Na2TaVS4 (P-62m)

Na2TaVS4 was derived from Na2TaVS4 (P-6m2) by rearranging the V and Ta atoms into a pattern of space group P-62m.

How was it computed?
We optimised the atoms and lattice with plane-wave HSE06 in VASP, keeping the symmetry. We then ran SCAN (GPAW) and the hybrid r2SCANh (VASP) on the result. For comparison we relaxed it with r2SCAN (VASP).

Computing times, on virtual CPUs of a shared Intel Xeon server
Method | k-points | One run
HSE06 (VASP) | 2×2×1 | not given
r2SCAN (VASP) | 4×4×2 | not given
SCAN (GPAW) | 4×4×2 | 9.9 min on 8 CPUs
r2SCANh (VASP) | 2×2×1 | not given
One run is the wall time to compute the 24-atom cell from scratch, at fixed geometry with those k-points, plus any analysis of its bands, orbitals and charges, which differs between methods. Semilocal runs correct the energies, forces and stresses of HSE06 (VASP) for a coarse k-mesh, and a single run's time leaves them out.

The formation energy's elemental references include the S8 molecule. Optical values are for the mean permittivity over polarisations, from direct transitions, broadened by 0.1 eV or more, and lack excitons, local fields and phonons. They have a k-mesh of their own (6×6×4), which can leave them a few per cent off. For r2SCANh they come from the transitions of r2SCAN, all moved by the difference between the direct gaps, which can jump by a few tenths of an eV where that gap changes its k-point or its bands. For HSE06 they come from its own bands, often on a coarser mesh. The onset of absorption is not the band gap. In tests on known crystals, it was typically 23% too low in PBEsol and 8% too low in r2SCAN, but 9% too high with the hybrid HSE06. In tests on known crystals, the index and extinction at 193 nm were typically 0.1 off, and at times 0.6. A method whose gap is too narrow can find absorption in a crystal that is really transparent at that wavelength. r2SCANh is a global hybrid on r2SCAN. The HSE06 k-mesh is coarse, which can put its gap about 0.1 eV off.

Where are the atoms?
The crystal is hexagonal, P-62m (No. 189), with a = 5.757 Å, c = 14.085 Å. Its sites are Na 4h (1/3, 2/3, 0.2499), 2e (0, 0, 0.2458); S 6i (0, 0.6754, 0.3926), 6i (0, 0.3428, 0.1041); V 2c (1/3, 2/3, 0), 1b (0, 0, 1/2); Ta 1a (0, 0, 0), 2d (1/3, 2/3, 1/2).

What does the calculation predict?
Property | HSE06 | r2SCAN | SCAN | r2SCANh
Band gap (eV) | 0.72 | 0.36 | 0.42 | 0.83
Formation energy (eV/atom) | −1.240 | −1.307 | n/a | n/a
Volume per atom (Å³) | 16.84 | 17.07 | n/a | n/a
Onset of strong absorption (10 per μm), in eV | 1.87 | 1.39 | n/a | 1.73
Reflectance at 589 nm (%) | 38.3 | 40.1 | n/a | 42.6
Refractive index at 589 nm | 3.94 | 2.76 | n/a | 4.11
Extinction coefficient at 193 nm | 1.70 | 1.61 | n/a | 1.57
Harmonic-mean electron mass (m_e) | n/a | 0.638 | n/a | n/a
Harmonic-mean hole mass (m_e) | n/a | 1.38 | n/a | n/a

In HSE06 the gap is direct in this ordered cell; the conduction edge is mainly V d.